CsK2HSe2O8 (Cm)

This crystal was built from Cs3HSe2O8 (C2/m) by replacing 66.7% of the Cs by K in an ordered pattern.

How was it computed?
We optimised the atoms and lattice with plane-wave HSE06 in our DFT code, keeping the symmetry. For comparison we relaxed it with r2SCAN (our DFT code) and the machine-learned potential MACE-MPA-0.

Computing times, on virtual CPUs of a shared AMD EPYC server
Method | k-points | One run
HSE06 (our DFT code) | 5×5×3 | 2 min on 2 CPUs
HSE06 (VASP) | 3×3×2 | not given
r2SCAN (our DFT code) | 5×5×3 | 98 s on 1 CPU
OFR2 (VASP) | 5×5×3 | not given
HISS (our DFT code) | 3×3×2 | 1.7 min on 1 CPU
MACE-MPA-0 | n/a | under 1 s on 1 CPU
One run is the wall time to compute the 14-atom cell from scratch, at fixed geometry with those k-points, plus any analysis of its bands, orbitals and charges, which differs between methods. Semilocal runs correct the energies, forces and stresses of HSE06 (VASP) for a coarse k-mesh, and a single run's time leaves them out.

Where are the atoms?
The crystal is monoclinic (Cm). Its primitive cell in fractional coordinates:
a, b, c = 6.283, 6.283, 8.507 Å; α, β, γ = 113.18°, 113.18°, 57.1°
H 0.4797 0.4797 0.9953
O 0.2801 0.2801 0.2244
O 0.7268 0.7268 0.7714
O 0.3866 0.3866 0.9997
O 0.612 0.612 0.9946
O 0.7379 0.2872 0.2986
O 0.2716 0.723 0.6974
O 0.723 0.2716 0.6974
O 0.2872 0.7379 0.2986
Se 0.4247 0.4247 0.22
Se 0.5843 0.5843 0.7857
K 0.0032 0.0032 0.9921
K 0.1826 0.1826 0.6339
Cs 0.8005 0.8005 0.3908

What is known of its stability?
At 0 K, PBEsol in our DFT code finds it unstable, with imaginary vibration at the zone centre (down to 42i cm⁻¹).

What does the calculation predict?
Method | Band gap (eV) | Formation energy (eV/atom) | Volume per atom (Å³) | Harmonic-mean electron mass (m_e)
HSE06 | 5.76 | −1.278 | 18.01 | n/a
r2SCAN | 4.42 | −1.367 | 17.14 | 0.624
MACE-MPA-0 | n/a | −1.418 | 18.45 | n/a

In HSE06 the gap is direct; the valence edge is mainly O p; the conduction edge is mainly O p, O s and Se s.